Relaxed structures: UH2O4

In UH2O4, one U atom in 8 was replaced by Nb, Np or Pu. All runs used one cell of 56 atoms, in which the atoms and the lattice relaxed.

UH2O4 (Cmce), relaxed in PBEsol:
{"group": "Cmce", "cell": {"a": 4.184, "b": 10.148, "c": 6.821}, "sites": [["H", "8f", 0, 0.169, 0.3573], ["O", "8f", 0, 0.0707, 0.35], ["O", "8f", 0, 0.1644, 0.9014], ["U", "4a", 0, 0, 0]]}

Nb substituting for U in UH2O4 (Cmce), 1 in 8, spin-polarized, relaxed in PBEsol:
56
Lattice="-4.2341 -0.1409 -6.8488 4.1239 -0.0595 -6.7822 4.0793 -10.0647 -0.1165" pbc="T T T"
O 1.967 -4.477 -11.279
H 1.928 -3.478 -11.252
O 4.031 -9.327 -11.175
H 4.033 -8.325 -11.175
O 4.08 -6.756 -10.908
O 1.896 -1.819 -10.935
U 1.955 -10.193 -10.432
U -0.111 -5.213 -10.265
O 1.864 -8.537 -9.737
O -0.121 -3.557 -9.565
H 1.989 -6.868 -9.284
H -0.161 -1.896 -9.274
O 1.998 -5.872 -9.218
O -0.183 -0.897 -9.215
O 1.936 -0.91 -7.985
O 4.097 -5.775 -7.853
H 1.907 -1.923 -7.914
H 4.09 -6.774 -7.827
O -0.079 -5.974 -7.823
O -2.303 -0.708 -7.841
O 4.056 -8.475 -7.706
H -0.03 -6.968 -7.684
H -2.262 -1.693 -7.69
O 1.973 -3.448 -7.568
O -2.162 -3.512 -7.55
Nb 3.795 -0.287 -7.256
O 0.164 -8.72 -7.202
U 3.991 -10.119 -6.976
U -2.161 -5.178 -6.872
U 2.01 -5.1 -6.834
H 1.331 -8.976 -6.385
O 6.165 -6.77 -6.152
O -0.112 -1.715 -6.164
O 6.266 -9.566 -6.105
H 6.364 -8.576 -6.129
O 2.076 -6.717 -6.112
O 4.149 -1.582 -6.13
H -0.097 -3.396 -5.915
H 4.117 -3.308 -5.87
O 2.109 -9.441 -5.84
O -0.074 -4.393 -5.85
O 4.107 -4.313 -5.807
O 4.166 -9.385 -4.644
H 4.095 -8.392 -4.565
O 2.015 -4.336 -4.445
H 2.042 -3.337 -4.4
O 4.136 -6.723 -4.111
O 2.066 -1.677 -4.084
U 1.885 -10.12 -3.678
U -0.052 -5.036 -3.448
O 2.125 -8.537 -2.825
O -0.074 -3.35 -2.808
H -0.061 -1.784 -2.597
H 2.067 -6.79 -2.47
O -0.077 -0.778 -2.475
O 2.06 -5.796 -2.414

Np substituting for U in UH2O4 (Cmce), 1 in 8, spin-polarized, relaxed in PBEsol:
{"group": "C2/m", "cell": {"a": 13.646, "b": 8.357, "c": 12.226, "beta": 123.88}, "sites": [["H", "4i", 0.0937, 0.5, 0.8309], ["H", "4i", 0.0943, 0, 0.8307], ["H", "4i", 0.2367, 0.5, 0.3309], ["H", "4i", 0.2371, 0, 0.3313], ["H", "8j", 0.0126, 0.2487, 0.1679], ["H", "8j", 0.1557, 0.25, 0.6692], ["Np", "2a", 0, 0, 0], ["O", "4i", 0.0323, 0.5, 0.6641], ["O", "4i", 0.0325, 0, 0.6642], ["O", "4i", 0.1286, 0, 0.1628], ["O", "4i", 0.1312, 0.5, 0.1644], ["O", "4i", 0.1391, 0.5, 0.9291], ["O", "4i", 0.1401, 0, 0.9289], ["O", "4i", 0.2103, 0.5, 0.5708], ["O", "4i", 0.2106, 0, 0.5708], ["O", "8j", 0.0406, 0.2492, 0.9303], ["O", "8j", 0.1103, 0.25, 0.5709], ["O", "8j", 0.1188, 0.2496, 0.3356], ["O", "8j", 0.2174, 0.2512, 0.8356], ["U", "2b", 0, 0.5, 0], ["U", "2c", 0, 0, 0.5], ["U", "2d", 0, 0.5, 0.5], ["U", "4e", 0.25, 0.25, 0], ["U", "4f", 0.25, 0.25, 0.5]]}

Pu substituting for U in UH2O4 (Cmce), 1 in 8, spin-polarized, relaxed in PBEsol:
{"group": "C2/m", "cell": {"a": 13.596, "b": 8.382, "c": 12.205, "beta": 123.67}, "sites": [["H", "4i", 0.0931, 0, 0.8306], ["H", "4i", 0.0948, 0.5, 0.8312], ["H", "4i", 0.2364, 0.5, 0.3306], ["H", "4i", 0.2382, 0, 0.3321], ["H", "8j", 0.0115, 0.2489, 0.1668], ["H", "8j", 0.1555, 0.2496, 0.6691], ["O", "4i", 0.0319, 0.5, 0.6641], ["O", "4i", 0.0321, 0, 0.664], ["O", "4i", 0.1267, 0, 0.1616], ["O", "4i", 0.131, 0.5, 0.1646], ["O", "4i", 0.1387, 0, 0.9287], ["O", "4i", 0.1405, 0.5, 0.9293], ["O", "4i", 0.2098, 0.5, 0.5704], ["O", "4i", 0.2108, 0, 0.5711], ["O", "8j", 0.0412, 0.2511, 0.9312], ["O", "8j", 0.1103, 0.25, 0.5709], ["O", "8j", 0.1192, 0.2487, 0.3356], ["O", "8j", 0.2175, 0.2512, 0.8354], ["Pu", "2a", 0, 0, 0], ["U", "2b", 0, 0.5, 0], ["U", "2c", 0, 0, 0.5], ["U", "2d", 0, 0.5, 0.5], ["U", "4e", 0.25, 0.25, 0], ["U", "4f", 0.25, 0.25, 0.5]]}
